Relaxed structures: Nb2AlC

In Nb2AlC, every Al atom was replaced by Ti, Ga, Zr or Ru. Each began in the structure of Nb2AlC, and the atoms and the lattice relaxed within its symmetry.

Nb2TiC (P63/mmc), relaxed in PBE (GPAW):
{"group": "P6_3/mmc", "cell": {"a": 3.089, "c": 14.652}, "sites": [["C", "2a", 0, 0, 0], ["Nb", "4f", "1/3", "2/3", 0.0865], ["Ti", "2d", "1/3", "2/3", 0.75]]}

Nb2GaC (P63/mmc), relaxed in PBE (GPAW):
{"group": "P6_3/mmc", "cell": {"a": 3.143, "c": 13.609}, "sites": [["C", "2a", 0, 0, 0], ["Ga", "2d", "1/3", "2/3", 0.75], ["Nb", "4f", "1/3", "2/3", 0.0892]]}

Nb2ZrC (P63/mmc), unstable to distortion according to a learned potential, relaxed in PBE (GPAW):
{"group": "P6_3/mmc", "cell": {"a": 3.133, "c": 15.42}, "sites": [["C", "2a", 0, 0, 0], ["Nb", "4f", "1/3", "2/3", 0.0801], ["Zr", "2d", "1/3", "2/3", 0.75]]}

Nb2RuC (P63/mmc), relaxed in PBE (GPAW):
{"group": "P6_3/mmc", "cell": {"a": 3.072, "c": 13.593}, "sites": [["C", "2a", 0, 0, 0], ["Nb", "4f", "1/3", "2/3", 0.0931], ["Ru", "2d", "1/3", "2/3", 0.75]]}

Nb2GaC (P63/mmc), held on the lattice of Nb2AlC, relaxed in PBE (GPAW):
{"group": "P6_3/mmc", "cell": {"a": 3.114, "c": 13.929}, "sites": [["C", "2a", 0, 0, 0], ["Ga", "2d", "1/3", "2/3", 0.75], ["Nb", "4f", "1/3", "2/3", 0.0889]]}
